Computed properties of Mn3FeNi4 (P2/m)

The starting structure is that of NiMn (P4/mmm), with 1/4 of the Mn replaced by Fe in one ordered arrangement.

Method
We optimised the atoms and lattice with plane-wave PBEsol in VASP, keeping the symmetry. We then ran r2SCAN (VASP) and GAM (VASP) on the result. For comparison we relaxed it with the machine-learned potential PET-OMat-S.

Computing times, on virtual CPUs of a shared Intel Xeon server
Method | k-points | One run
PBEsol (VASP) | 9×13×4 | not given
GAM (VASP) | 9×13×4 | not given
r2SCAN (VASP) | 9×13×4 | not given
PET-OMat-S | n/a | under 1 s on 1 CPU
PBEsol+DMFT (w2dynamics) | 14×8×4 | 19 min on 16 CPUs
One run is the wall time to compute the 8-atom cell from scratch, at fixed geometry with those k-points, plus any analysis of its bands, orbitals and charges, which differs between methods. DMFT's k-points and times are for primitive cells, which can have fewer atoms, and one run covers its bands and all the iterations of its loop.

The formation energy's elemental references include antiferromagnetic fcc Mn. GAM is a nonseparable gradient functional of the Minnesota family, made for molecules, including those with transition metals. The density of states is a broadened average over interpolated bands, and can be 20% or more from the value at the Fermi level itself. The spins were started parallel, and another order may lie lower.

Structure
The crystal is monoclinic (P2/m). Its primitive cell in POSCAR format:
Mn3FeNi4
1.0
4.1562 0 -0.3063
0 2.7081 0
-0.7249 0 8.2649
Mn Fe Ni
3 1 4
Direct
0 0 0
0.4543 0 0.7465
0.5457 0 0.2535
0 0 0.5
0.5 0.5 0
0.9531 0.5 0.7491
0.5 0.5 0.5
0.0469 0.5 0.2509

Stability
At 0 K, PET-OMat-S finds no imaginary vibration in a supercell of 64 atoms. In PBEsol it is unstable against its elements.

Properties
Property | Method and value
Formation energy (eV/atom) | PBEsol gives 0.051, PET-OMat-S gives −0.035
Spin moment per atom (μB) | PBEsol gives 2.00, r2SCAN gives 2.16, GAM gives 2.13
Volume per atom (Å³) | PBEsol gives 11.55, PET-OMat-S gives 12.05
Bulk modulus (GPa) | PET-OMat-S gives 147
Density of states at E_F (states/eV per atom) | PBEsol gives 0.84, r2SCAN gives 0.47, GAM gives 0.67

It has no band gap in PBEsol, and the states at the Fermi level are mainly Ni d, Mn d and Fe d. The force field MEAM has no result, as it relaxes the crystal to another structure. Dynamical mean-field theory (PBEsol+DMFT in w2dynamics; U = 6.6 eV and J = 0.82 eV on Fe d; U = 6 eV and J = 0.76 eV on Mn d; U = 8.5 eV and J = 0.93 eV on Ni d) describes the paramagnet at 600 K. Such results depend on U and J. The paramagnet is a bad metal, in which d electrons of Mn and Fe scatter too strongly to form quasiparticles, so it has no mass enhancement. It has unscreened d moments of up to 3.5 μB.